Computed properties of Na2PbMnP2O8 (P-3m1)

This crystal was modelled from Na2BaMnP2O8 (P-3m1) by replacing Ba by Pb.

We optimised the atoms and lattice with plane-wave HSE06 in VASP, keeping the symmetry. For comparison we relaxed it with r2SCAN (VASP) and the machine-learned potential SevenNet-l3i5.

Computing times, on virtual CPUs of a shared Intel Xeon server
Method | k-points | One run
HSE06 (VASP) | 3×3×2 | not given
r2SCAN (VASP) | 6×6×4 | not given
revTPSS (VASP) | 6×6×4 | not given
r2SCAN50 (VASP) | 3×3×2 | not given
HSE06+BSE (VASP) | 5×5×3 | not given
SevenNet-l3i5 | n/a | under 1 s on 1 CPU
PBEsol+DMFT (w2dynamics) | 8×8×6 | 6.9 min on 8 CPUs
One run is the wall time to compute the 14-atom cell from scratch, at fixed geometry with those k-points, plus any analysis of its bands, orbitals and charges, which differs between methods. Semilocal runs correct the energies, forces and stresses of HSE06 (VASP) for a coarse k-mesh, and a single run's time leaves them out. The time of a method with +BSE in its name includes its semilocal bands and screening, but not the run whose gap it borrows. DMFT's k-points and times are for primitive cells, which can have fewer atoms, and one run covers its bands and all the iterations of its loop.

A machine-learned potential finds that this structure, once disturbed, distorts and gains at least 12 meV per atom. Spin-orbit coupling is left out of the properties listed below, though the crystal holds Pb. The formation energy's elemental references include antiferromagnetic fcc Mn and orthorhombic P. The HSE06 k-mesh is coarse, which can put its gap about 0.1 eV off. The spins were started parallel, and another order may lie lower.

The crystal is trigonal (P-3m1). Its primitive cell in POSCAR format:
Na2PbMnP2O8
1.0
5.3867 0 0
-2.6933 4.665 0
0 0 6.9006
O Na P Mn Pb
8 2 2 1 1
Direct
0.3333 0.6667 0.9954
0.6667 0.3333 0.0046
0.179 0.821 0.6963
0.821 0.179 0.3037
0.179 0.3579 0.6963
0.821 0.6421 0.3037
0.6421 0.821 0.6963
0.3579 0.179 0.3037
0.3333 0.6667 0.3189
0.6667 0.3333 0.6811
0.3333 0.6667 0.7766
0.6667 0.3333 0.2234
0 0 0.5
0 0 0

Property | HSE06 | r2SCAN | SevenNet-l3i5
Band gap (eV) | 5.09 | 3.45 | n/a
Formation energy (eV/atom) | −2.236 | −2.327 | n/a
Spin moment per atom (μB) | 0.36 | 0.36 | n/a
Volume per atom (Å³) | 12.39 | 12.23 | 12.86

r2SCAN50 typically makes a semiconductor's gap 2.2 eV too wide. The hybrid r2SCAN50 in the program VASP disagrees on the band gap, giving 8.90 eV. Dynamical mean-field theory (PBEsol+DMFT in w2dynamics; U = 6.8 eV and J = 0.76 eV on Mn d; a static U of 8 eV on O p and 2 eV on P p) describes the paramagnet at 600 K. Such results depend on U and J, and a gap is typically 0.6 eV off. The paramagnet is an insulator, whose states are 71% Mn d just below the gap and 0% just above. It has a gap of about 4.5 eV and unscreened d moments of up to 4.8 μB. Excitons were added by the Bethe-Salpeter equation (HSE06+BSE, in VASP), on r2SCAN bands moved rigidly to the gap of HSE06. In tests, such excitons' binding energies lay 10 to 90% above those of published calculations. The ions are held still. In a polar crystal their screening weakens the real binding, at times severalfold if it is well under 1 eV. In a magnet the binding energy is rough, and excitons that flip a spin are left out. The equation's k-mesh and limited bands can put its refractive index 5% off, or 10% near the absorption edge. HSE06's gap is often 1 to 3 eV too narrow in a wide-gap crystal, and about 1 eV in a thin film, which puts the excitons too low by as much, and an index up to 15% too high. In HSE06+BSE, the lowest direct exciton's binding energy is 0.89 eV, the lowest bright exciton's energy is 4.25 eV and the mean refractive index at 589 nm is 1.80. The binding energy counts from the smallest direct gap, and that exciton is dark or weak.

At 0 K, SevenNet-l3i5 finds it unstable, with imaginary vibration at the zone centre (down to 109i cm⁻¹).